MoCo2 (Cmcm)

This crystal was built from MoRh2 (Cmcm) by replacing Rh by Co.

The geometry is from r2SCAN (500 eV cutoff) under symmetry constraints. Values from the hybrid HSE06, PBEsol and the hybrid HISS+SOC follow a separate relaxation.

Computing times, on virtual CPUs of a shared AMD EPYC server
Method | k-points | One run
r2SCAN | 13×9×13 | 88 s on 1 CPU
PBEsol | 13×9×13 | 59 s on 1 CPU
r2SCAN+rVV10 | 13×9×13 | 74 s on 2 CPUs
HSE06 | 11×7×11 | 47 s on 8 CPUs
HISS+SOC | 11×7×11 | 6.6 min on 16 CPUs
One run is the wall time to compute the 6-atom cell from scratch, at fixed geometry with those k-points, plus any analysis of its bands, orbitals and charges, which differs between methods.

The properties listed below are for a state with no moment on Co. HSE06 tends to make a metal's bands too wide and its moments too large, so a GGA is often nearer to measurement. HISS+SOC tends to make a metal's bands too wide and its moments too large, so a GGA is often nearer to measurement. HISS is a doubly range-separated hybrid on PBE, with exact exchange only at middle range. The density of states is a broadened average over interpolated bands, and can be 20% or more from the value at the Fermi level itself. A review of the runs doubts the formation energy from r2SCAN, r2SCAN+rVV10 and HSE06, as a missing or small moment may come from starting with too little spin, or none.

data_MoCo2
_symmetry_space_group_name_H-M 'Cmcm'
_symmetry_Int_Tables_number 63
_cell_length_a 2.595
_cell_length_b 13.255
_cell_length_c 4.101
_cell_angle_alpha 90
_cell_angle_beta 90
_cell_angle_gamma 90
loop_
_atom_site_label
_atom_site_fract_x
_atom_site_fract_y
_atom_site_fract_z
Mo1 0 0.1112 0.75
Co1 0 0.5566 0.25
Co2 0 0.2216 0.25

Formation energy (eV/atom): r2SCAN gives 0.211, HSE06 gives 0.627, PBEsol gives −0.019
Volume per atom (Å³): r2SCAN gives 11.76, HSE06 gives 11.55, PBEsol gives 11.63, HISS+SOC gives 11.94
Bulk modulus (GPa): PBEsol gives 286
Density of states at E_F (states/eV per atom): r2SCAN gives 1.02, HSE06 gives 0.59, PBEsol gives 1.11, HISS+SOC gives 0.47
Shear modulus (GPa): PBEsol gives 134
Debye temperature from elasticity (K): PBEsol gives 532
Highest phonon at Γ (cm⁻¹): r2SCAN gives 291, HSE06 gives 296, PBEsol gives 294

It has no band gap in r2SCAN, and the states at the Fermi level are mainly Co d. It has none in HSE06 or HISS+SOC either. The machine-learned potential MACE-MPA-0 disagrees on the shear modulus, giving 90 GPa.

At 0 K, r2SCAN finds no imaginary vibration at the zone centre. In r2SCAN it is unstable against its elements.